Relaxed structures: NiCuAl2

In NiCuAl2, every Cu atom was replaced by Rh, Ag or Pt. Each began in the structure of NiCuAl2, and the atoms and the lattice relaxed within its symmetry.

NiCuAl2 (Fm-3m), relaxed in rSCAN (VASP):
{"group": "Fm-3m", "cell": {"a": 5.802}, "sites": [["Al", "8c", 0.25, 0.25, 0.25], ["Cu", "4b", 0, 0, 0.5], ["Ni", "4a", 0, 0, 0]]}

NiCuAl2 (Fm-3m), relaxed in HSE06 (our DFT code):
{"group": "Fm-3m", "cell": {"a": 5.831}, "sites": [["Al", "8c", 0.25, 0.25, 0.25], ["Cu", "4b", 0, 0, 0.5], ["Ni", "4a", 0, 0, 0]]}

NiCuAl2 (Fm-3m), relaxed in HSE12s (our DFT code):
{"group": "Fm-3m", "cell": {"a": 5.826}, "sites": [["Al", "8c", 0.25, 0.25, 0.25], ["Cu", "4b", 0, 0, 0.5], ["Ni", "4a", 0, 0, 0]]}

NiRhAl2 (Fm-3m), relaxed in HSE12s (our DFT code):
{"group": "Fm-3m", "cell": {"a": 5.841}, "sites": [["Al", "8c", 0.25, 0.25, 0.25], ["Ni", "4a", 0, 0, 0], ["Rh", "4b", 0, 0, 0.5]]}

NiAgAl2 (Fm-3m), relaxed in rSCAN (VASP):
{"group": "Fm-3m", "cell": {"a": 6.045}, "sites": [["Ag", "4b", 0, 0, 0.5], ["Al", "8c", 0.25, 0.25, 0.25], ["Ni", "4a", 0, 0, 0]]}

NiAgAl2 (Fm-3m), relaxed in HSE12s (our DFT code):
{"group": "Fm-3m", "cell": {"a": 6.056}, "sites": [["Ag", "4b", 0, 0, 0.5], ["Al", "8c", 0.25, 0.25, 0.25], ["Ni", "4a", 0, 0, 0]]}

NiPtAl2 (Fm-3m), relaxed in rSCAN (VASP):
{"group": "Fm-3m", "cell": {"a": 5.949}, "sites": [["Al", "8c", 0.25, 0.25, 0.25], ["Ni", "4a", 0, 0, 0], ["Pt", "4b", 0, 0, 0.5]]}

NiPtAl2 (Fm-3m), relaxed in HSE12s (our DFT code):
{"group": "Fm-3m", "cell": {"a": 5.937}, "sites": [["Al", "8c", 0.25, 0.25, 0.25], ["Ni", "4a", 0, 0, 0], ["Pt", "4b", 0, 0, 0.5]]}

NiPtAl2 (Fm-3m), held on the lattice of NiCuAl2, spin-polarized, relaxed in r2SCAN (our DFT code):
{"group": "Fm-3m", "cell": {"a": 5.809}, "sites": [["Al", "8c", 0.25, 0.25, 0.25], ["Ni", "4a", 0, 0, 0], ["Pt", "4b", 0, 0, 0.5]]}

NiPtAl2 (Fm-3m), held on the lattice of NiCuAl2, spin-polarized, relaxed in PBEsol (our DFT code):
{"group": "Fm-3m", "cell": {"a": 5.805}, "sites": [["Al", "8c", 0.25, 0.25, 0.25], ["Ni", "4a", 0, 0, 0], ["Pt", "4b", 0, 0, 0.5]]}

NiPtAl2 (Fm-3m), held on the lattice of NiCuAl2, spin-polarized, relaxed in LDA (GPAW):
{"group": "Fm-3m", "cell": {"a": 5.748}, "sites": [["Al", "8c", 0.25, 0.25, 0.25], ["Ni", "4a", 0, 0, 0], ["Pt", "4b", 0, 0, 0.5]]}

NiPtAl2 (Fm-3m), held on the lattice of NiCuAl2, spin-polarized, relaxed in rSCAN (VASP):
{"group": "Fm-3m", "cell": {"a": 5.803}, "sites": [["Al", "8c", 0.25, 0.25, 0.25], ["Ni", "4a", 0, 0, 0], ["Pt", "4b", 0, 0, 0.5]]}
